Relaxed structures: Sr2ZrGeO6

In Sr2ZrGeO6, one Ge atom in 4 was replaced by Al, Sn or Sb. All runs used one cell of 40 atoms, in which the atoms and the lattice relaxed.

Sr2ZrGeO6 (Fm-3m), relaxed in r2SCAN (our DFT code):
{"group": "Fm-3m", "cell": {"a": 7.925}, "sites": [["Ge", "4b", 0, 0, 0.5], ["O", "24e", 0, 0, 0.2611], ["Sr", "8c", 0.25, 0.25, 0.25], ["Zr", "4a", 0, 0, 0]]}

Sr2ZrGeO6 (Fm-3m), relaxed in vdW-DF2 (VASP):
{"group": "Fm-3m", "cell": {"a": 8.123}, "sites": [["Ge", "4b", 0, 0, 0.5], ["O", "24e", 0, 0, 0.2596], ["Sr", "8c", 0.25, 0.25, 0.25], ["Zr", "4a", 0, 0, 0]]}

Sr2ZrGeO6 (Fm-3m), relaxed in r2SCAN+D3(BJ)-ATM (our DFT code):
{"group": "Fm-3m", "cell": {"a": 7.909}, "sites": [["Ge", "4b", 0, 0, 0.5], ["O", "24e", 0, 0, 0.2611], ["Sr", "8c", 0.25, 0.25, 0.25], ["Zr", "4a", 0, 0, 0]]}

Al substituting for Ge in Sr2ZrGeO6 (Fm-3m), 1 in 4, spin-polarized, relaxed in r2SCAN (our DFT code):
{"group": "Pm-3m", "cell": {"a": 7.928}, "sites": [["Al", "1b", 0.5, 0.5, 0.5], ["Ge", "3d", 0, 0, 0.5], ["O", "6e", 0, 0, 0.2614], ["O", "6f", 0.2593, 0.5, 0.5], ["O", "12h", 0, 0.2381, 0.5], ["Sr", "8g", 0.2531, 0.2531, 0.2531], ["Zr", "1a", 0, 0, 0], ["Zr", "3c", 0, 0.5, 0.5]]}

Al substituting for Ge in Sr2ZrGeO6 (Fm-3m), 1 in 4, spin-polarized, relaxed in PBEsol (our DFT code):
{"group": "Pm-3m", "cell": {"a": 7.909}, "sites": [["Al", "1b", 0.5, 0.5, 0.5], ["Ge", "3d", 0, 0, 0.5], ["O", "6e", 0, 0, 0.2607], ["O", "6f", 0.2591, 0.5, 0.5], ["O", "12h", 0, 0.2389, 0.5], ["Sr", "8g", 0.2533, 0.2533, 0.2533], ["Zr", "1a", 0, 0, 0], ["Zr", "3c", 0, 0.5, 0.5]]}

Al substituting for Ge in Sr2ZrGeO6 (Fm-3m), 1 in 4, spin-polarized, relaxed in vdW-DF2 (VASP):
{"group": "Pm-3m", "cell": {"a": 8.119}, "sites": [["Al", "1b", 0.5, 0.5, 0.5], ["Ge", "3d", 0, 0, 0.5], ["O", "6e", 0, 0, 0.2599], ["O", "6f", 0.2592, 0.5, 0.5], ["O", "12h", 0, 0.2397, 0.5], ["Sr", "8g", 0.2531, 0.2531, 0.2531], ["Zr", "1a", 0, 0, 0], ["Zr", "3c", 0, 0.5, 0.5]]}

Al substituting for Ge in Sr2ZrGeO6 (Fm-3m), 1 in 4, spin-polarized, relaxed in r2SCAN+D3(BJ)-ATM (our DFT code):
{"group": "Pm-3m", "cell": {"a": 7.912}, "sites": [["Al", "1b", 0.5, 0.5, 0.5], ["Ge", "3d", 0, 0, 0.5], ["O", "6e", 0, 0, 0.2614], ["O", "6f", 0.2594, 0.5, 0.5], ["O", "12h", 0, 0.2381, 0.5], ["Sr", "8g", 0.253, 0.253, 0.253], ["Zr", "1a", 0, 0, 0], ["Zr", "3c", 0, 0.5, 0.5]]}

Sn substituting for Ge in Sr2ZrGeO6 (Fm-3m), 1 in 4, relaxed in r2SCAN (our DFT code):
{"group": "Pm-3m", "cell": {"a": 8.001}, "sites": [["Ge", "3d", 0, 0, 0.5], ["O", "6e", 0, 0, 0.26], ["O", "6f", 0.2507, 0.5, 0.5], ["O", "12h", 0, 0.2378, 0.5], ["Sn", "1b", 0.5, 0.5, 0.5], ["Sr", "8g", 0.2469, 0.2469, 0.2469], ["Zr", "1a", 0, 0, 0], ["Zr", "3c", 0, 0.5, 0.5]]}

Sn substituting for Ge in Sr2ZrGeO6 (Fm-3m), 1 in 4, relaxed in PBEsol (our DFT code):
{"group": "Pm-3m", "cell": {"a": 7.983}, "sites": [["Ge", "3d", 0, 0, 0.5], ["O", "6e", 0, 0, 0.2593], ["O", "6f", 0.2502, 0.5, 0.5], ["O", "12h", 0, 0.2386, 0.5], ["Sn", "1b", 0.5, 0.5, 0.5], ["Sr", "8g", 0.2469, 0.2469, 0.2469], ["Zr", "1a", 0, 0, 0], ["Zr", "3c", 0, 0.5, 0.5]]}

Sn substituting for Ge in Sr2ZrGeO6 (Fm-3m), 1 in 4, relaxed in vdW-DF2 (VASP):
{"group": "Pm-3m", "cell": {"a": 8.199}, "sites": [["Ge", "3d", 0, 0, 0.5], ["O", "6e", 0, 0, 0.2583], ["O", "6f", 0.2499, 0.5, 0.5], ["O", "12h", 0, 0.2395, 0.5], ["Sn", "1b", 0.5, 0.5, 0.5], ["Sr", "8g", 0.2469, 0.2469, 0.2469], ["Zr", "1a", 0, 0, 0], ["Zr", "3c", 0, 0.5, 0.5]]}

Sn substituting for Ge in Sr2ZrGeO6 (Fm-3m), 1 in 4, relaxed in r2SCAN+D3(BJ)-ATM (our DFT code):
{"group": "Pm-3m", "cell": {"a": 7.985}, "sites": [["Ge", "3d", 0, 0, 0.5], ["O", "6e", 0, 0, 0.2601], ["O", "6f", 0.2507, 0.5, 0.5], ["O", "12h", 0, 0.2378, 0.5], ["Sn", "1b", 0.5, 0.5, 0.5], ["Sr", "8g", 0.247, 0.247, 0.247], ["Zr", "1a", 0, 0, 0], ["Zr", "3c", 0, 0.5, 0.5]]}

Sb substituting for Ge in Sr2ZrGeO6 (Fm-3m), 1 in 4, relaxed in r2SCAN (our DFT code):
{"group": "Pm-3m", "cell": {"a": 8.037}, "sites": [["Ge", "3d", 0, 0, 0.5], ["O", "6e", 0, 0, 0.2594], ["O", "6f", 0.2476, 0.5, 0.5], ["O", "12h", 0, 0.2375, 0.5], ["Sb", "1b", 0.5, 0.5, 0.5], ["Sr", "8g", 0.2458, 0.2458, 0.2458], ["Zr", "1a", 0, 0, 0], ["Zr", "3c", 0, 0.5, 0.5]]}

Sb substituting for Ge in Sr2ZrGeO6 (Fm-3m), 1 in 4, relaxed in PBEsol (our DFT code):
{"group": "Pm-3m", "cell": {"a": 8.018}, "sites": [["Ge", "3d", 0, 0, 0.5], ["O", "6e", 0, 0, 0.2588], ["O", "6f", 0.2471, 0.5, 0.5], ["O", "12h", 0, 0.2383, 0.5], ["Sb", "1b", 0.5, 0.5, 0.5], ["Sr", "8g", 0.2458, 0.2458, 0.2458], ["Zr", "1a", 0, 0, 0], ["Zr", "3c", 0, 0.5, 0.5]]}

Sb substituting for Ge in Sr2ZrGeO6 (Fm-3m), 1 in 4, relaxed in vdW-DF2 (VASP):
{"group": "Pm-3m", "cell": {"a": 8.233}, "sites": [["Ge", "3d", 0, 0, 0.5], ["O", "6e", 0, 0, 0.2578], ["O", "6f", 0.2466, 0.5, 0.5], ["O", "12h", 0, 0.2391, 0.5], ["Sb", "1b", 0.5, 0.5, 0.5], ["Sr", "8g", 0.2459, 0.2459, 0.2459], ["Zr", "1a", 0, 0, 0], ["Zr", "3c", 0, 0.5, 0.5]]}

Sb substituting for Ge in Sr2ZrGeO6 (Fm-3m), 1 in 4, relaxed in r2SCAN+D3(BJ)-ATM (our DFT code):
{"group": "Pm-3m", "cell": {"a": 8.019}, "sites": [["Ge", "3d", 0, 0, 0.5], ["O", "6e", 0, 0, 0.2596], ["O", "6f", 0.2477, 0.5, 0.5], ["O", "12h", 0, 0.2374, 0.5], ["Sb", "1b", 0.5, 0.5, 0.5], ["Sr", "8g", 0.2459, 0.2459, 0.2459], ["Zr", "1a", 0, 0, 0], ["Zr", "3c", 0, 0.5, 0.5]]}
